In6AlP5Sb2 (R3m)

The starting structure is that of InP (F-43m), with 2/7 of the P replaced by Sb and 1/7 of the In replaced by Al in one ordered arrangement.

r2SCAN: meta-GGA DFT (our DFT code), gave the structure
PBEsol: plane-wave DFT (our DFT code), relaxed for itself
MACE-MPA-0: machine-learned potential, relaxed for itself

Computing times, on virtual CPUs of a shared AMD EPYC server
Method | k-points | One run
r2SCAN (our DFT code) | 7×7×7 | 2.3 min on 2 CPUs
r2SCAN (VASP) | 7×7×7 | not given
PBEsol (our DFT code) | 7×7×7 | 1.7 min on 2 CPUs
r2SCAN+rVV10 (our DFT code) | 7×7×7 | 76 s on 2 CPUs
TM (VASP) | 7×7×7 | not given
HSE06 (our DFT code) | 3×3×3 | 85 s on 4 CPUs
PBE0-1/3 (our DFT code) | 3×3×3 | 2.2 min on 4 CPUs
PBE0-1/3 (VASP) | 3×3×3 | not given
HSE06 (VASP) | 4×4×4 | not given
MACE-MPA-0 | n/a | under 1 s on 1 CPU
One run is the wall time to compute the 14-atom cell from scratch, at fixed geometry with those k-points, plus any analysis of its bands, orbitals and charges, which differs between methods. Semilocal runs correct the energies, forces and stresses of HSE06 (our DFT code), PBE0-1/3 (our DFT code) and PBE0-1/3 (VASP) for a coarse k-mesh, and a single run's time leaves them out.

The formation energy's elemental references include orthorhombic P. The hardness isn't simulated, but is estimated as 0.151 times the shear modulus, by Teter's empirical rule. In tests on known covalent crystals, that was typically within 20% of the measured hardness, and at times 50% off. It leaves out the hardening of real samples by alloying, dopants and other defects.

data_In6AlP5Sb2
_symmetry_space_group_name_H-M 'R3m'
_symmetry_Int_Tables_number 160
_cell_length_a 4.255
_cell_length_b 4.255
_cell_length_c 73.6
_cell_angle_alpha 90
_cell_angle_beta 90
_cell_angle_gamma 120
loop_
_atom_site_label
_atom_site_fract_x
_atom_site_fract_y
_atom_site_fract_z
Al1 0 0 0.8593
P1 0 0 0.2475
P2 0 0 0.5346
P3 0 0 0.106
P4 0 0 0.3935
P5 0 0 0.681
In1 0 0 0.0032
In2 0 0 0.2821
In3 0 0 0.5697
In4 0 0 0.1406
In5 0 0 0.4284
In6 0 0 0.7158
Sb1 0 0 0.9649
Sb2 0 0 0.8233

Al has 3 P at 2.54 and 1 Sb at 2.65 Å.

Formation energy (eV/atom): r2SCAN gives −0.296, PBEsol gives −0.138, MACE-MPA-0 gives −0.171
Bulk modulus (GPa): PBEsol gives 59, MACE-MPA-0 gives 57
Vickers hardness estimate (GPa): PBEsol gives 4.0, MACE-MPA-0 gives 3.3
Shear modulus (GPa): PBEsol gives 27, MACE-MPA-0 gives 22

At 0 K, PBEsol finds no imaginary vibration at the zone centre.